Crystal record: In2Sn5 (Immm)

The starting structure is a calculated one from the Alexandria database (agm005531926).

We optimised the atoms and lattice with plane-wave r2SCAN in our DFT code, keeping the symmetry. For comparison we relaxed it with PBEsol (our DFT code).

Computing times, on virtual CPUs of a shared AMD EPYC server
Method | k-points | One run
r2SCAN (our DFT code) | 11×11×11 | 2 min on 2 CPUs
r2SCAN (VASP) | 11×11×11 | not given
PBEsol (our DFT code) | 11×11×11 | 2.3 min on 1 CPU
HSE06 (our DFT code) | 10×10×10 | 66 s on 16 CPUs
HSE12 (our DFT code) | 10×10×10 | 77 s on 16 CPUs
One run is the wall time to compute the 7-atom cell from scratch, at fixed geometry with those k-points, plus any analysis of its bands, orbitals and charges, which differs between methods.

The density of states is a broadened average over interpolated bands, and can be 20% or more from the value at the Fermi level itself.

Property | r2SCAN | PBEsol
Formation energy (eV/atom) | 0.173 | 0.024
Volume per atom (Å³) | 27.75 | 26.74
Density of states at E_F (states/eV per atom) | 0.48 | 0.48
Highest phonon at Γ (cm⁻¹) | n/a | 111

It has no band gap in r2SCAN. It has none in HSE06 or HSE12 either. The machine-learned potential PET-MAD-S 1.6 has no result, as it relaxes the parent to another structure.

At 0 K, PBEsol finds a vibration that is very soft or unstable. In r2SCAN it is unstable against its elements.

data_In2Sn5
_symmetry_space_group_name_H-M 'Immm'
_symmetry_Int_Tables_number 71
_cell_length_a 3.403
_cell_length_b 4.557
_cell_length_c 25.05
_cell_angle_alpha 90
_cell_angle_beta 90
_cell_angle_gamma 90
loop_
_atom_site_label
_atom_site_fract_x
_atom_site_fract_y
_atom_site_fract_z
In1 0 0 0.1333
Sn1 0 0 0
Sn2 0 0.5 0.2196
Sn3 0 0 0.4343